Relaxed structures: Sr2MoO5

In Sr2MoO5, one Sr atom in 8 (6-fold site) was replaced by Rb, Y or Pb. All runs used one cell of 32 atoms, in which the atoms and the lattice relaxed.

Sr2MoO5 (C2/m), relaxed in HSE06 (our DFT code):
{"group": "C2/m", "cell": {"a": 12.576, "b": 6.348, "c": 7.132, "beta": 93.23}, "sites": [["Mo", "4i", 0.2424, 0.5, 0.6522], ["O", "4g", 0, 0.2476, 0], ["O", "4i", 0.1246, 0, 0.4147], ["O", "4i", 0.1544, 0.5, 0.4572], ["O", "8j", 0.2162, 0.2796, 0.7943], ["Sr", "4i", 0.0549, 0, 0.7765], ["Sr", "4i", 0.1323, 0.5, 0.0928]]}

Sr2MoO5 (started in C2/m), relaxed in SG4 (VASP):
{"group": "P-1", "cell": {"a": 6.309, "b": 7.023, "c": 7.097, "alpha": 92.81, "beta": 90.01, "gamma": 116.67}, "sites": [["Mo", "2i", 0.2576, 0.5155, 0.3489], ["O", "2i", 0.0617, 0.57, 0.2045], ["O", "2i", 0.1233, 0.2466, 0.4164], ["O", "2i", 0.2477, 0, 0.0001], ["O", "2i", 0.3464, 0.6934, 0.5466], ["O", "2i", 0.4921, 0.43, 0.7954], ["Sr", "2i", 0.0548, 0.1096, 0.7749], ["Sr", "2i", 0.3666, 0.7332, 0.9098]]}

Sr2MoO5 (C2/m), relaxed in r2SCAN+rVV10 (our DFT code):
{"group": "C2/m", "cell": {"a": 12.46, "b": 6.29, "c": 7.08, "beta": 93.53}, "sites": [["Mo", "4i", 0.24, 0.5, 0.6492], ["O", "4g", 0, 0.2471, 0], ["O", "4i", 0.1257, 0, 0.4215], ["O", "4i", 0.1481, 0.5, 0.4535], ["O", "8j", 0.2149, 0.2763, 0.7945], ["Sr", "4i", 0.0539, 0, 0.7726], ["Sr", "4i", 0.1344, 0.5, 0.0907]]}

Rb substituting for Sr (6-fold site) in Sr2MoO5 (C2/m), 1 in 8, spin-polarized, relaxed in HSE06 (our DFT code):
32
Lattice="-6.2813 -3.2233 -1.0571 1.5688 6.4285 -7.0118 1.5431 -6.4148 -7.005" pbc="T T T"
O 0.162 -1.797 -13.086
Sr 2.038 0.033 -12.646
O -2.151 -3.285 -12.268
Mo -0.408 -3.216 -12.191
O -2.098 -0.069 -11.494
O 0.142 -3.196 -10.55
O 0.506 0.042 -10.356
Mo -1.205 0.057 -10.008
Rb -3.562 -3.324 -9.708
O -1.671 1.522 -9.098
O -1.563 -5.165 -8.866
O -1.664 -1.248 -8.912
O -4.702 1.577 -8.111
Sr 0.052 3.307 -8.053
Sr -0.003 -3.19 -7.91
O -4.764 -1.544 -7.806
Sr -3.284 -6.463 -7.079
O 1.528 -4.832 -7.051
Sr -3.083 0.195 -7.07
O 1.438 -1.707 -6.794
O -1.262 1.806 -6.061
O -1.538 -4.594 -6.008
O -1.597 -1.774 -5.997
Sr 0.478 -0.186 -5.419
Mo -2.08 -3.2 -5.071
O -3.832 -3.23 -4.838
O -3.408 0.151 -4.472
O -1.227 -3.178 -3.564
O -0.871 -0.087 -3.132
Mo -2.629 -0.046 -2.933
Sr -5.228 -3.206 -2.512
O -3.223 -1.506 -2.121

Rb substituting for Sr (6-fold site) in Sr2MoO5 (C2/m), 1 in 8, spin-polarized, relaxed in PBEsol (our DFT code):
32
Lattice="-6.2898 -3.1214 -1.0768 1.5371 6.2331 -6.9644 1.5318 -6.2397 -6.9715" pbc="T T T"
O 0.131 -1.736 -13.028
Sr 1.983 0.011 -12.542
O -2.261 -3.15 -12.217
Mo -0.504 -3.154 -12.142
O -2.12 -0.117 -11.491
O 0.07 -3.176 -10.489
O 0.504 0.042 -10.326
Mo -1.224 0.034 -9.99
Rb -3.597 -3.15 -9.711
O -1.741 1.492 -9.083
O -1.654 -1.283 -8.877
O -1.625 -4.973 -8.795
O -4.744 1.545 -8.076
Sr -0.086 -3.093 -7.898
Sr 0.032 3.082 -7.932
O -4.793 -1.534 -7.832
Sr -3.205 -6.285 -7.062
Sr -3.166 0.039 -7.086
O 1.511 -4.639 -7.009
O 1.452 -1.635 -6.774
O -1.394 1.684 -6.074
O -1.526 -4.509 -5.986
O -1.523 -1.69 -5.989
Sr 0.457 -0.025 -5.38
Mo -2.072 -3.097 -5.042
O -3.841 -3.097 -4.831
O -3.412 0.126 -4.453
O -1.234 -3.077 -3.515
O -0.856 -0.048 -3.088
Mo -2.631 -0.039 -2.898
Sr -5.223 -3.108 -2.533
O -3.245 -1.489 -2.056

Rb substituting for Sr (6-fold site) in Sr2MoO5 (C2/m), 1 in 8, spin-polarized, relaxed in r2SCAN (our DFT code):
32
Lattice="-6.322 -3.1441 -1.0752 1.5576 6.2722 -7.01 1.5485 -6.2822 -7.0209" pbc="T T T"
O 0.137 -1.757 -13.115
Sr 2.013 0.006 -12.65
O -2.243 -3.178 -12.317
Mo -0.49 -3.177 -12.232
O -2.129 -0.13 -11.543
O 0.068 -3.198 -10.574
O 0.504 0.027 -10.405
Mo -1.219 0.027 -10.052
Rb -3.581 -3.175 -9.805
O -1.716 1.493 -9.15
O -1.644 -1.281 -8.927
O -1.615 -5.02 -8.843
O -4.753 1.531 -8.123
Sr -0.067 -3.112 -7.955
Sr 0.057 3.095 -7.999
O -4.796 -1.586 -7.873
Sr -3.231 -6.328 -7.093
O 1.528 -4.663 -7.063
Sr -3.168 0.037 -7.114
O 1.47 -1.595 -6.819
O -1.392 1.702 -6.108
O -1.545 -4.535 -6.015
O -1.528 -1.712 -6.013
Sr 0.451 -0.024 -5.383
Mo -2.073 -3.121 -5.068
O -3.839 -3.115 -4.841
O -3.428 0.137 -4.458
O -1.219 -3.106 -3.55
O -0.871 -0.044 -3.1
Mo -2.644 -0.036 -2.904
Sr -5.249 -3.131 -2.529
O -3.242 -1.496 -2.074

Rb substituting for Sr (6-fold site) in Sr2MoO5 (C2/m), 1 in 8, spin-polarized, relaxed in r2SCAN+rVV10 (our DFT code):
32
Lattice="-6.294 -3.1202 -1.0635 1.5618 6.2168 -6.9756 1.5463 -6.2287 -6.9896" pbc="T T T"
O 0.159 -1.736 -13.056
Sr 2.021 0.006 -12.581
O -2.212 -3.154 -12.251
Mo -0.46 -3.155 -12.169
O -2.152 -0.126 -11.496
O 0.108 -3.18 -10.514
O 0.494 0.011 -10.373
Mo -1.227 0.019 -10.011
Rb -3.57 -3.158 -9.781
O -1.706 1.482 -9.096
O -1.652 -1.29 -8.889
O -1.612 -4.962 -8.795
O -4.722 1.508 -8.074
Sr 0.067 3.057 -7.963
Sr -0.06 -3.074 -7.917
O -4.755 -1.599 -7.834
Sr -3.208 -6.27 -7.056
Sr -3.138 0.03 -7.07
O 1.524 -4.621 -7.031
O 1.479 -1.556 -6.797
O -1.362 1.672 -6.08
O -1.526 -4.507 -5.985
O -1.499 -1.689 -5.977
Sr 0.463 -0.029 -5.333
Mo -2.042 -3.097 -5.03
O -3.806 -3.085 -4.795
O -3.431 0.144 -4.441
O -1.173 -3.087 -3.52
O -0.871 -0.043 -3.085
Mo -2.642 -0.03 -2.889
Sr -5.23 -3.104 -2.515
O -3.234 -1.49 -2.056

Y substituting for Sr (6-fold site) in Sr2MoO5 (C2/m), 1 in 8, spin-polarized, relaxed in HSE06 (our DFT code):
32
Lattice="-6.134 -3.0859 -1.023 1.4967 6.2969 -7.0151 1.5206 -6.1413 -6.8669" pbc="T T T"
O 0.027 -1.667 -13.208
Sr 1.939 0.111 -12.384
Mo -0.578 -2.766 -11.938
O -2.318 -3.014 -11.679
O -1.415 -0.447 -11.477
O 0.303 -2.583 -10.45
Mo -0.954 -0.086 -9.787
O 0.859 0.234 -9.827
Y -3.653 -2.934 -9.307
O -1.773 -4.575 -9.044
O -1.853 -1.415 -8.866
O -1.652 1.356 -8.929
O -4.538 -4.422 -8.05
Sr 0.023 -2.991 -7.892
Sr -0.039 3.157 -7.941
Sr -3.1 0.132 -7.131
Sr -3.128 -6.152 -6.983
O 1.512 1.545 -7.014
O 1.477 4.73 -6.999
O 1.467 -4.588 -6.862
O -1.444 -4.443 -5.936
O -1.421 -1.663 -5.944
O -1.514 1.856 -5.784
Sr 0.434 0.128 -5.454
Mo -1.99 -3.051 -5.004
O -3.75 -3.121 -4.832
O -3.476 -0.028 -4.566
O -1.193 -3.013 -3.476
O -0.94 0.163 -3.161
Mo -2.703 0.121 -3.035
Sr -5.13 -3.123 -2.437
O -3.215 -1.25 -2.06

Y substituting for Sr (6-fold site) in Sr2MoO5 (C2/m), 1 in 8, spin-polarized, relaxed in PBEsol (our DFT code):
32
Lattice="-6.1224 -3.0341 -0.9823 1.4931 6.2792 -6.9965 1.5029 -5.9688 -6.7125" pbc="T T T"
O 0.083 -1.378 -12.988
Sr 1.971 0.256 -12.229
Mo -0.654 -2.484 -11.741
O -2.391 -2.899 -11.423
O -1.6 -0.304 -11.359
O 0.176 -2.196 -10.174
O 0.828 0.364 -9.764
Mo -0.937 -0.123 -9.701
Y -3.65 -2.829 -9.207
O -1.642 1.353 -8.916
O -1.824 -4.417 -8.832
O -1.852 -1.35 -8.672
O -4.61 1.685 -7.975
O -4.566 -4.283 -7.942
O -4.603 -1.429 -7.938
Sr -0.071 3.178 -7.828
O -4.619 -7.497 -7.717
Sr 0.007 -2.922 -7.729
Sr -3.059 0.219 -7.053
Sr -3.099 -5.957 -6.863
O -1.383 -4.343 -5.817
O -1.394 -1.552 -5.846
O -1.5 1.957 -5.763
Sr 0.429 0.232 -5.394
Mo -1.975 -2.945 -4.894
O -3.753 -3.063 -4.761
O -3.485 -0.025 -4.55
O -1.187 -2.896 -3.346
O -0.918 0.242 -3.129
Mo -2.694 0.128 -3.01
Sr -5.1 -3.104 -2.431
O -3.195 -1.264 -2.033

Y substituting for Sr (6-fold site) in Sr2MoO5 (C2/m), 1 in 8, spin-polarized, relaxed in r2SCAN (our DFT code):
32
Lattice="-6.1375 -3.0624 -1.0136 1.4888 6.2854 -7.0078 1.5236 -6.0923 -6.8236" pbc="T T T"
O 0.039 -1.587 -13.156
Sr 1.941 0.143 -12.328
Mo -0.602 -2.68 -11.871
O -2.348 -2.996 -11.583
O -1.477 -0.433 -11.45
O 0.282 -2.448 -10.367
Mo -0.948 -0.092 -9.76
O 0.853 0.305 -9.838
Y -3.654 -2.9 -9.296
O -1.793 -4.53 -8.978
O -1.657 1.365 -8.924
O -1.862 -1.401 -8.811
O -4.554 -4.38 -8.027
Sr -0.057 3.155 -7.913
Sr 0.009 -2.977 -7.843
Sr -3.092 0.157 -7.102
Sr -3.115 -6.083 -6.953
O 1.513 1.556 -7
O 1.482 4.719 -6.99
O 1.483 -4.555 -6.824
O -1.417 -4.415 -5.903
O -1.424 -1.62 -5.931
O -1.517 1.882 -5.771
Sr 0.43 0.154 -5.431
Mo -1.985 -3.014 -4.971
O -3.759 -3.116 -4.802
O -3.499 -0.043 -4.567
O -1.173 -2.95 -3.436
O -0.931 0.196 -3.159
Mo -2.706 0.12 -3.03
Sr -5.12 -3.112 -2.445
O -3.207 -1.266 -2.048

Y substituting for Sr (6-fold site) in Sr2MoO5 (C2/m), 1 in 8, spin-polarized, relaxed in r2SCAN+rVV10 (our DFT code):
32
Lattice="-6.0991 -3.0313 -0.995 1.4808 6.252 -6.9786 1.536 -6.0472 -6.7793" pbc="T T T"
O 0.065 -1.549 -13.084
Sr 1.955 0.153 -12.254
Mo -0.577 -2.637 -11.794
O -2.317 -2.989 -11.491
O -1.482 -0.438 -11.396
O 0.312 -2.386 -10.293
O 0.857 0.349 -9.806
Mo -0.933 -0.082 -9.712
Y -3.618 -2.866 -9.246
O -1.782 -4.492 -8.908
O -1.651 1.376 -8.89
O -1.835 -1.385 -8.749
O -4.52 -4.335 -7.97
Sr -0.056 3.139 -7.873
Sr 0.02 -2.96 -7.795
Sr -3.059 0.174 -7.052
O 1.513 1.554 -6.965
O 1.479 4.694 -6.956
Sr -3.075 -6.019 -6.902
O 1.498 -4.525 -6.784
O -1.372 -4.38 -5.857
O -1.407 -1.589 -5.896
O -1.495 1.882 -5.737
Sr 0.444 0.165 -5.39
Mo -1.944 -2.983 -4.925
O -3.716 -3.107 -4.747
O -3.513 -0.049 -4.544
O -1.111 -2.896 -3.401
O -0.929 0.222 -3.151
Mo -2.703 0.123 -3.017
Sr -5.087 -3.089 -2.433
O -3.181 -1.268 -2.032

Pb substituting for Sr (6-fold site) in Sr2MoO5 (C2/m), 1 in 8, relaxed in HSE06 (our DFT code):
32
Lattice="-6.2905 -3.1667 -1.0006 1.6151 6.3351 -6.9557 1.6255 -6.3487 -6.9658" pbc="T T T"
O 0.277 -1.769 -12.963
Sr 2.192 -0.002 -12.481
O -2.038 -3.207 -12.085
Mo -0.305 -3.187 -12.066
O -1.915 -0.08 -11.434
O 0.32 -3.189 -10.447
O 0.631 0.056 -10.107
Mo -1.116 0.037 -9.896
Pb -3.814 -3.185 -9.261
O -1.668 1.478 -9.019
O -1.516 -5.084 -8.823
O -1.576 -1.286 -8.832
O -4.67 1.578 -7.969
Sr 0.045 -3.191 -7.898
O -4.661 -1.66 -7.94
Sr 0.117 3.172 -7.903
Sr -3.143 -6.383 -7.039
O 1.605 -4.743 -6.984
Sr -3.125 0.044 -7.033
O 1.595 -1.536 -6.943
O -1.306 1.757 -6
O -1.459 -4.567 -5.949
O -1.427 -1.761 -5.939
Sr 0.523 -0.017 -5.421
Mo -1.999 -3.164 -5.021
O -3.758 -3.151 -4.843
O -3.42 0.072 -4.448
O -1.199 -3.167 -3.491
O -0.877 -0.058 -3.117
Mo -2.637 -0.048 -2.908
Sr -5.25 -3.158 -2.434
O -3.224 -1.487 -2.058

Pb substituting for Sr (6-fold site) in Sr2MoO5 (C2/m), 1 in 8, relaxed in PBEsol (our DFT code):
32
Lattice="-6.2386 -3.1348 -1.0085 1.5835 6.2701 -6.8922 1.5891 -6.2781 -6.8982" pbc="T T T"
O 0.243 -1.728 -12.853
Sr 2.132 0.003 -12.342
O -2.09 -3.171 -11.926
Mo -0.341 -3.153 -11.941
O -1.941 -0.069 -11.375
O 0.318 -3.159 -10.32
O 0.635 0.05 -10.042
Mo -1.128 0.033 -9.828
Pb -3.779 -3.149 -9.22
O -1.687 1.472 -8.926
O -1.567 -4.98 -8.761
O -1.606 -1.311 -8.772
O -4.639 -1.621 -7.879
Sr 0.009 -3.155 -7.807
Sr 0.077 3.143 -7.815
Sr -3.116 -6.32 -7.005
Sr -3.097 0.048 -6.999
O 1.566 -4.697 -6.911
O 1.567 -1.535 -6.876
O 1.586 4.703 -6.9
O -1.307 1.716 -5.963
O -1.447 -4.541 -5.908
O -1.415 -1.722 -5.909
Sr 0.513 -0.014 -5.374
Mo -1.996 -3.127 -4.974
O -3.769 -3.115 -4.788
O -3.421 0.062 -4.454
O -1.187 -3.125 -3.432
O -0.859 -0.049 -3.108
Mo -2.631 -0.039 -2.901
Sr -5.212 -3.125 -2.443
O -3.229 -1.474 -2.022

Pb substituting for Sr (6-fold site) in Sr2MoO5 (C2/m), 1 in 8, relaxed in r2SCAN (our DFT code):
32
Lattice="-6.2775 -3.1544 -1.0057 1.603 6.3099 -6.934 1.6101 -6.3195 -6.9412" pbc="T T T"
O 0.26 -1.746 -12.925
Sr 2.162 0.003 -12.412
O -2.061 -3.196 -12.011
Mo -0.316 -3.174 -12.016
O -1.959 -0.075 -11.425
O 0.337 -3.179 -10.393
O 0.624 0.051 -10.113
Mo -1.135 0.033 -9.885
Pb -3.804 -3.172 -9.266
O -1.679 1.479 -8.987
O -1.548 -5.031 -8.802
O -1.595 -1.304 -8.816
Sr 0.021 -3.171 -7.863
O -4.651 -1.648 -7.926
Sr 0.095 3.158 -7.873
Sr -3.129 -6.36 -7.03
O 1.584 -4.724 -6.954
Sr -3.11 0.047 -7.023
O 1.59 -1.532 -6.925
O 1.606 4.73 -6.941
O -1.303 1.735 -5.992
O -1.461 -4.563 -5.933
O -1.423 -1.741 -5.933
Sr 0.521 -0.017 -5.396
Mo -1.998 -3.148 -4.997
O -3.769 -3.133 -4.803
O -3.441 0.068 -4.459
O -1.178 -3.147 -3.464
O -0.874 -0.051 -3.127
Mo -2.645 -0.041 -2.91
Sr -5.242 -3.143 -2.448
O -3.234 -1.482 -2.039

Pb substituting for Sr (6-fold site) in Sr2MoO5 (C2/m), 1 in 8, relaxed in SG4 (VASP):
32
Lattice="-6.2673 -3.151 -1.0119 1.5921 6.3018 -6.9206 1.5961 -6.3084 -6.9258" pbc="T T T"
O 0.243 -1.741 -12.903
Sr 2.142 0.004 -12.398
O -2.095 -3.184 -11.985
Mo -0.345 -3.166 -11.993
O -1.931 -0.067 -11.413
O 0.309 -3.171 -10.37
O 0.64 0.053 -10.067
Mo -1.126 0.036 -9.863
Pb -3.8 -3.164 -9.246
O -1.691 1.478 -8.966
O -1.568 -5.014 -8.798
O -1.609 -1.307 -8.807
O -4.662 -1.632 -7.91
Sr 0.01 -3.169 -7.842
Sr 0.081 3.159 -7.849
Sr -3.134 -6.35 -7.033
Sr -3.114 0.047 -7.026
O 1.572 -4.718 -6.94
O 1.572 -1.54 -6.904
O 1.594 4.726 -6.929
O -1.315 1.73 -5.983
O -1.457 -4.558 -5.929
O -1.424 -1.737 -5.928
Sr 0.512 -0.013 -5.398
Mo -2.009 -3.144 -4.995
O -3.782 -3.131 -4.814
O -3.428 0.061 -4.467
O -1.201 -3.143 -3.452
O -0.865 -0.053 -3.117
Mo -2.639 -0.043 -2.912
Sr -5.236 -3.141 -2.448
O -3.242 -1.479 -2.036

Pb substituting for Sr (6-fold site) in Sr2MoO5 (C2/m), 1 in 8, relaxed in r2SCAN+rVV10 (our DFT code):
32
Lattice="-6.2312 -3.1327 -0.9768 1.6168 6.2658 -6.8923 1.6232 -6.275 -6.8993" pbc="T T T"
O 0.315 -1.722 -12.827
Sr 2.212 0.005 -12.301
O -1.977 -3.17 -11.85
Mo -0.234 -3.151 -11.904
O -1.99 -0.057 -11.367
O 0.466 -3.16 -10.301
O 0.617 0.041 -10.096
Mo -1.136 0.028 -9.842
Pb -3.756 -3.15 -9.22
O -1.65 1.467 -8.916
O -1.533 -4.967 -8.764
O -1.58 -1.323 -8.781
O -4.587 -1.638 -7.861
O -4.611 1.57 -7.866
Sr 0.041 -3.148 -7.805
Sr 0.111 3.137 -7.813
Sr -3.068 -6.313 -6.974
Sr -3.049 0.043 -6.968
O 1.597 -4.696 -6.902
O 1.61 -1.521 -6.889
O -1.415 -4.541 -5.884
O -1.376 -1.723 -5.889
O -1.262 1.714 -5.941
Sr 0.558 -0.018 -5.352
Mo -1.939 -3.126 -4.942
O -3.707 -3.111 -4.73
O -3.459 0.051 -4.441
O -1.103 -3.122 -3.417
O -0.878 -0.045 -3.127
Mo -2.647 -0.035 -2.899
Sr -5.212 -3.119 -2.422
O -3.221 -1.469 -2.006
